Orthorhombic Th2FeReB8 from first principles

This crystal was derived from ThReB4 (Cmmm) by replacing 50% of the Re by Fe in an ordered pattern.

Our DFT code relaxed the cell in r2SCAN, with our DFT code's soft PAW datasets, plane waves to 500 eV, Gaussian smearing of 0.1 eV. A copy was also relaxed with PBEsol (our DFT code) and the machine-learned potential PET-OMat-S.

Computing times, on virtual CPUs of a shared Intel Xeon (Granite Rapids) server
Method | k-points | One run
r2SCAN (our DFT code) | 6×6×9 | 2.7 min on 6 CPUs
r2SCAN (VASP) | 6×6×9 | not given
PBEsol (our DFT code) | 6×6×9 | 2.2 min on 2 CPUs
SCAN (VASP) | 6×6×9 | not given
PET-OMat-S | n/a | under 1 s on 1 CPU
One run is the wall time to compute the 12-atom cell from scratch, at fixed geometry with those k-points, plus any analysis of its bands, orbitals and charges, which differs between methods.

r2SCAN tends to overstate a metal's moments. The density of states is a broadened average over interpolated bands, and can be 20% or more from the value at the Fermi level itself. Bulk Th2FeReB8 was computed with parallel spins. At its relaxed geometry under PBEsol, the lower of two antiparallel starts ends within 15 meV per magnetic atom, so the true order is left open. That test may not hold for r2SCAN, which finds much larger moments.

Property | Method and value
Formation energy (eV/atom) | r2SCAN gives −0.549, PBEsol gives −0.574, PET-OMat-S gives −0.532
Spin moment per atom (μB) | r2SCAN gives 0.21, PBEsol gives 0.10
Volume per atom (Å³) | r2SCAN gives 10.98, PBEsol gives 10.61, PET-OMat-S gives 10.83
Bulk modulus (GPa) | PET-OMat-S gives 220
Density of states within 0.4 eV of E_F (states/eV per atom) | r2SCAN gives 0.21, PBEsol gives 0.38

It has no band gap in r2SCAN.

At 0 K, PET-OMat-S finds no imaginary vibration in a supercell of 24 atoms. Its r2SCAN energy of mixing from ThReB4 and ThFeB4 in the Cmmm structure is −11 meV/atom.

Orthorhombic, Amm2 (No. 38), with a = 3.706 Å, b = 9.547 Å, c = 7.446 Å
B 4e (1/2, 0.153, 0.220), 4e (1/2, 0.345, 0.279), 2b (1/2, 0, 0.364), 2b (1/2, 0, 0.633), 4e (1/2, 0.411, 0.497)
Fe 2a (0, 0, 0.181)
Re 2a (0, 0, 0.829)
Th 4d (0, 0.301, 0.000)